Monoclinic Ti3ZrS3Se5 from first principles

This crystal was modelled from Hf3ZrS3Se5 (Cm; itself made from HfSe2 by substitution) by replacing Hf by Ti.

We optimised the atoms and lattice with plane-wave r2SCAN+D3(BJ) in VASP, keeping the symmetry. For comparison we relaxed it with rev-vdW-DF2 (VASP).

Computing times, on virtual CPUs of a shared Intel Xeon server
Method | k-points | One run
r2SCAN+D3(BJ) (VASP) | 8×5×8 | 4.1 min on 16 CPUs
rev-vdW-DF2 (VASP) | 8×5×8 | 3.9 min on 8 CPUs
HSE06+D3(BJ) (VASP) | 4×3×4 | 27 min on 16 CPUs
One run is the wall time to compute the 12-atom cell from scratch, at fixed geometry with those k-points, plus any analysis of its bands, orbitals and charges, which differs between methods.

The formation energy's elemental references include the S8 molecule. The density of states is a broadened average over interpolated bands, and can be 20% or more from the value at the Fermi level itself.

The crystal is monoclinic (Cm). Its primitive cell in POSCAR format:
Ti3ZrS3Se5
1.0
0 3.5608 0
-1.5259 0 5.9693
10.7723 -1.7804 5.9063
S Se Zr Ti
3 5 1 3
Direct
0.1909 0.1432 0.3817
0.6911 0.6428 0.3822
0.9394 0.3786 0.8789
0.5662 0.0879 0.1325
0.0672 0.6103 0.1345
0.3107 0.358 0.6214
0.4343 0.9104 0.8687
0.8107 0.857 0.6215
0.4984 0.4977 0.9969
0.0001 0.0015 0.0002
0.7455 0.256 0.4911
0.2453 0.7567 0.4905

Formation energy (eV/atom): r2SCAN+D3(BJ) gives −1.458, rev-vdW-DF2 gives −1.312
Volume per atom (Å³): r2SCAN+D3(BJ) gives 21.76, rev-vdW-DF2 gives 21.43
Density of states within 0.4 eV of E_F (states/eV per atom): r2SCAN+D3(BJ) gives 0.23, rev-vdW-DF2 gives 0.32

It has no band gap in r2SCAN+D3(BJ), and the states at the Fermi level are mainly Ti d.